Monoclinic Mn5Fe5Ga2 from first principles

The starting structure is a calculated one from the Alexandria database (agm005652035).

Our DFT code relaxed the cell in PBEsol, with our DFT code's soft PAW datasets, plane waves to 420 eV, Gaussian smearing of 0.1 eV. That geometry also served for r2SCAN (VASP) and TASK (VASP). A copy was also relaxed with the machine-learned potential PET-OMat-S.

Computing times, on virtual CPUs of a shared AMD EPYC server
Method | k-points | One run
PBEsol (our DFT code) | 10×10×5 | 64 s on 6 CPUs
r2SCAN (VASP) | 10×10×5 | not given
TASK (VASP) | 10×10×5 | not given
PET-OMat-S | n/a | under 1 s on 1 CPU
One run is the wall time to compute the 12-atom cell from scratch, at fixed geometry with those k-points, plus any analysis of its bands, orbitals and charges, which differs between methods.

The formation energy's elemental references include antiferromagnetic fcc Mn. TASK is a meta-GGA for band gaps, whose exchange depends strongly on the kinetic energy density, with LDA correlation. The density of states is a broadened average over interpolated bands, and can be 20% or more from the value at the Fermi level itself. Bulk Mn5Fe5Ga2 was computed with parallel spins. At its relaxed geometry under PBEsol, the lower of two antiparallel starts ends about 20 meV per magnetic atom higher, and no other order was tried. The k-mesh alone can make changes of about 3% in the density of states, so its trend here is hardly resolved.

Property | Method and value
Formation energy (eV/atom) | PET-OMat-S gives −0.032
Bulk modulus (GPa) | PET-OMat-S gives 147
Density of states within 0.4 eV of E_F (states/eV per atom) | r2SCAN gives 0.86, TASK gives 0.58

At 0 K, PBEsol finds no imaginary vibration at the zone centre.

The crystal is monoclinic (C2/m). Its primitive cell in POSCAR format:
Mn5Fe5Ga2
1.0
5.3612 -1.7781 -0.0029
5.3612 1.7781 -0.0029
-3.5629 0 6.9813
Mn Fe Ga
5 5 2
Direct
0 0 0
0.0862 0.0862 0.7646
0.9138 0.9138 0.2354
0.2461 0.2461 0.2353
0.7539 0.7539 0.7647
0.5 0.5 0.5
0.3299 0.3299 0.9953
0.6701 0.6701 0.0047
0.4225 0.4225 0.7584
0.5775 0.5775 0.2416
0.161 0.161 0.5016
0.839 0.839 0.4984